Relaxed structures: AuAg4

In AuAg4, every Ag atom was replaced by Cu, Pd, Cd or Hg. Each began in the structure of AuAg4, and the atoms and the lattice relaxed within its symmetry.

AuAg4 (I4/mmm), relaxed in PBEsol:
{"group": "I4/mmm", "cell": {"a": 2.851, "c": 20.536}, "sites": [["Ag", "4e", 0, 0, 0.2001], ["Ag", "4e", 0, 0, 0.3994], ["Au", "2a", 0, 0, 0]]}

AuAg4 (I4/mmm), relaxed in HSE12s:
{"group": "I4/mmm", "cell": {"a": 2.903, "c": 21.091}, "sites": [["Ag", "4e", 0, 0, 0.1998], ["Ag", "4e", 0, 0, 0.4005], ["Au", "2a", 0, 0, 0]]}

AuAg4 (I4/mmm), relaxed in HSE06:
{"group": "I4/mmm", "cell": {"a": 2.897, "c": 21.027}, "sites": [["Ag", "4e", 0, 0, 0.1998], ["Ag", "4e", 0, 0, 0.4003], ["Au", "2a", 0, 0, 0]]}

AuCu4 (I4/mmm), relaxed in PBEsol (doubtful):
{"group": "I4/mmm", "cell": {"a": 2.697, "c": 17.268}, "sites": [["Au", "2a", 0, 0, 0], ["Cu", "4e", 0, 0, 0.2041], ["Cu", "4e", 0, 0, 0.3885]]}

AuCu4 (I4/mmm), relaxed in HSE12s:
{"group": "I4/mmm", "cell": {"a": 2.784, "c": 17.176}, "sites": [["Au", "2a", 0, 0, 0], ["Cu", "4e", 0, 0, 0.2043], ["Cu", "4e", 0, 0, 0.3894]]}

AuPd4 (I4/mmm), relaxed in PBEsol:
{"group": "I4/mmm", "cell": {"a": 2.768, "c": 19.624}, "sites": [["Au", "2a", 0, 0, 0], ["Pd", "4e", 0, 0, 0.2013], ["Pd", "4e", 0, 0, 0.3964]]}

AuPd4 (I4/mmm), relaxed in HSE12s:
{"group": "I4/mmm", "cell": {"a": 2.734, "c": 20.727}, "sites": [["Au", "2a", 0, 0, 0], ["Pd", "4e", 0, 0, 0.2007], ["Pd", "4e", 0, 0, 0.3978]]}

AuPd4 (I4/mmm), relaxed in HSE06:
{"group": "I4/mmm", "cell": {"a": 2.745, "c": 20.561}, "sites": [["Au", "2a", 0, 0, 0], ["Pd", "4e", 0, 0, 0.2008], ["Pd", "4e", 0, 0, 0.3975]]}

AuCd4 (I4/mmm), unstable to distortion according to a learned potential, relaxed in PBEsol:
{"group": "I4/mmm", "cell": {"a": 3.063, "c": 21.128}, "sites": [["Au", "2a", 0, 0, 0], ["Cd", "4e", 0, 0, 0.1972], ["Cd", "4e", 0, 0, 0.4079]]}

AuCd4 (I4/mmm), unstable to distortion according to a learned potential, relaxed in r2SCAN:
{"group": "I4/mmm", "cell": {"a": 3.109, "c": 21.268}, "sites": [["Au", "2a", 0, 0, 0], ["Cd", "4e", 0, 0, 0.1971], ["Cd", "4e", 0, 0, 0.4086]]}

AuCd4 (I4/mmm), unstable to distortion according to a learned potential, relaxed in HSE12s (doubtful: it relaxed to a cell whose proportions differ from the given one's by over 8%):
{"group": "I4/mmm", "cell": {"a": 3.246, "c": 19.985}, "sites": [["Au", "2a", 0, 0, 0], ["Cd", "4e", 0, 0, 0.1969], ["Cd", "4e", 0, 0, 0.4097]]}

AuCd4 (I4/mmm), unstable to distortion according to a learned potential, relaxed in HSE06 (doubtful: it relaxed to a cell whose proportions differ from the given one's by over 8%):
{"group": "I4/mmm", "cell": {"a": 3.241, "c": 19.951}, "sites": [["Au", "2a", 0, 0, 0], ["Cd", "4e", 0, 0, 0.197], ["Cd", "4e", 0, 0, 0.4095]]}

AuHg4 (I4/mmm), unstable to distortion according to a learned potential, relaxed in HSE12s:
{"group": "I4/mmm", "cell": {"a": 3.186, "c": 22.439}, "sites": [["Au", "2a", 0, 0, 0], ["Hg", "4e", 0, 0, 0.1958], ["Hg", "4e", 0, 0, 0.4115]]}

AuHg4 (I4/mmm), unstable to distortion according to a learned potential, relaxed in HSE06:
{"group": "I4/mmm", "cell": {"a": 3.191, "c": 22.444}, "sites": [["Au", "2a", 0, 0, 0], ["Hg", "4e", 0, 0, 0.1956], ["Hg", "4e", 0, 0, 0.4119]]}

AuHg4 (I4/mmm), held on the lattice of AuAg4, relaxed in PBEsol:
{"group": "I4/mmm", "cell": {"a": 2.852, "c": 20.532}, "sites": [["Au", "2a", 0, 0, 0], ["Hg", "4e", 0, 0, 0.1986], ["Hg", "4e", 0, 0, 0.4038]]}

AuHg4 (I4/mmm), held on the lattice of AuAg4, relaxed in r2SCAN:
{"group": "I4/mmm", "cell": {"a": 2.882, "c": 20.831}, "sites": [["Au", "2a", 0, 0, 0], ["Hg", "4e", 0, 0, 0.1984], ["Hg", "4e", 0, 0, 0.4043]]}

AuHg4 (I4/mmm), held on the lattice of AuAg4, relaxed in HSE12s:
{"group": "I4/mmm", "cell": {"a": 2.903, "c": 21.092}, "sites": [["Au", "2a", 0, 0, 0], ["Hg", "4e", 0, 0, 0.1986], ["Hg", "4e", 0, 0, 0.4042]]}

AuHg4 (I4/mmm), held on the lattice of AuAg4, relaxed in HSE06:
{"group": "I4/mmm", "cell": {"a": 2.897, "c": 21.032}, "sites": [["Au", "2a", 0, 0, 0], ["Hg", "4e", 0, 0, 0.1986], ["Hg", "4e", 0, 0, 0.404]]}
